Mg2BeHg3Te6 (P3m1)

This crystal was derived from Mg2BeCd3Te6 (P3m1; itself made from CdTe by substitution) by replacing Cd by Hg.

Method
We optimised the atoms and lattice with plane-wave r2SCAN in our DFT code, keeping the symmetry. We then ran the hybrid HSE06 (our DFT code) on the result.

Computing times, on virtual CPUs of a shared AMD EPYC server
Method | k-points | One run
r2SCAN (our DFT code) | 7×7×1 | 1.7 min on 1 CPU
r2SCAN+SOC (our DFT code) | 7×7×1 | 64 s on 4 CPUs
TASK (VASP) | 7×7×1 | not given
HSE06 (our DFT code) | 4×4×1 | 79 s on 2 CPUs
MN15 (VASP) | 4×4×1 | not given
One run is the wall time to compute the 12-atom cell from scratch, at fixed geometry with those k-points, plus any analysis of its bands, orbitals and charges, which differs between methods.

In a related crystal, the mean lattice thermal conductivity at 300 K still moved with a new fit of force constants to other supercells, with denser k-meshes, and a denser mesh of phonons. Spin-orbit coupling is left out of the properties listed below, though the crystal holds Hg and Te. For the thermal conductivity, force constants were fitted to randomly displaced supercells, with k-meshes of their own, for the phonons' Boltzmann equation with three-phonon, four-phonon and isotope scattering. The crystal is perfect, ordered and at its 0 K volume, and conduction and scattering by electrons are left out. With r2SCAN or PBEsol, half of about 90 measured crystals came within a fifth and nine in ten within a factor of 2, not counting the softest and most anharmonic, for which no value is given. Heat that tunnels between modes is added, by Wigner's formula. Where vibrations are sensitive to thermal motion, as here, PBEsol has typically come out a sixth too low. A random alloy can conduct several times less than an ordered one, and tens of times less if its masses differ widely. A learned potential lacks long-range dipole forces, and is typically 10 to 25% from DFT.

Structure
The crystal is trigonal (P3m1). Its primitive cell in fractional coordinates:
a, b, c = 4.519, 4.519, 22.286 Å; α, β, γ = 90°, 90°, 120°
Be 0.3333 0.6667 0.6686
Mg 0 0 0.5113
Mg 0.6667 0.3333 0.821
Hg 0 0 0.9944
Hg 0.3333 0.6667 0.1679
Hg 0.6667 0.3333 0.3419
Te 0 0 0.1204
Te 0.3333 0.6667 0.2943
Te 0.6667 0.3333 0.4688
Te 0 0 0.6372
Te 0.3333 0.6667 0.7779
Te 0.6667 0.3333 0.9463

Properties
Property | Method and value
Band gap (eV) | r2SCAN gives 0.37, HSE06 gives 0.75
Formation energy (eV/atom) | r2SCAN gives −0.472
Volume per atom (Å³) | r2SCAN gives 32.84
Mean lattice thermal conductivity at 300 K (W/(m K)) | r2SCAN gives 0.77

In r2SCAN the gap is direct; the valence edge is mainly Te p; the conduction edge is mainly Hg s and Te s. MN15 typically makes a semiconductor's gap 1.1 eV too wide. The hybrid MN15 in the program VASP disagrees on the band gap, giving 1.72 eV. Local-orbital LDA in the program GPAW disagrees on the band gap, giving 0.00 eV.

Stability
At 0 K, r2SCAN finds no imaginary vibration at the zone centre.